Trigonal Y4PtZn2Al from first principles

The starting structure is a calculated one from the Alexandria database (agm004789612).

Our DFT code relaxed the cell in r2SCAN, with our DFT code's soft PAW datasets, plane waves to 500 eV, Gaussian smearing of 0.1 eV. That geometry also served for the hybrid HSE06 (our DFT code). A copy was also relaxed with PBEsol (our DFT code) and the machine-learned potential PET-MAD-S 1.6.

Computing times, on virtual CPUs of a shared AMD EPYC server
Method | k-points | One run
r2SCAN (our DFT code) | 9×9×9 | 93 s on 1 CPU
r2SCAN (VASP) | 9×9×9 | not given
PBEsol (our DFT code) | 9×9×9 | 47 s on 1 CPU
r2SCAN+SOC (our DFT code) | 9×9×9 | 85 s on 2 CPUs
HSE06 (our DFT code) | 9×9×9 | 53 s on 16 CPUs
PET-MAD-S 1.6 | n/a | under 1 s on 1 CPU
One run is the wall time to compute the 8-atom cell from scratch, at fixed geometry with those k-points, plus any analysis of its bands, orbitals and charges, which differs between methods.

HSE06 tends to make a metal's bands too wide and its moments too large, so a GGA is often nearer to measurement. The density of states is a broadened average over interpolated bands, and can be 20% or more from the value at the Fermi level itself.

Property | r2SCAN | HSE06 | PBEsol | PET-MAD-S 1.6
Formation energy (eV/atom) | −0.667 | n/a | −0.604 | −0.670
Volume per atom (Å³) | 22.36 | n/a | 21.64 | 22.31
Bulk modulus (GPa) | n/a | n/a | 79 | 70
Density of states at E_F (states/eV per atom) | 0.49 | 0.41 | 0.52 | n/a
Shear modulus (GPa) | n/a | n/a | 38 | 33
Debye temperature from elasticity (K) | n/a | n/a | 281 | 266
Highest phonon at Γ (cm⁻¹) | n/a | n/a | 249 | 232

It has no band gap in r2SCAN. It has none in HSE06 either.

At 0 K, PBEsol finds no imaginary vibration at the zone centre.

data_Y4PtZn2Al
_symmetry_space_group_name_H-M 'R-3m'
_symmetry_Int_Tables_number 166
_cell_length_a 5.025
_cell_length_b 5.025
_cell_length_c 24.543
_cell_angle_alpha 90
_cell_angle_beta 90
_cell_angle_gamma 120
loop_
_atom_site_label
_atom_site_fract_x
_atom_site_fract_y
_atom_site_fract_z
Al1 0 0 0.5
Zn1 0 0 0.2431
Y1 0 0 0.1199
Y2 0 0 0.3708
Pt1 0 0 0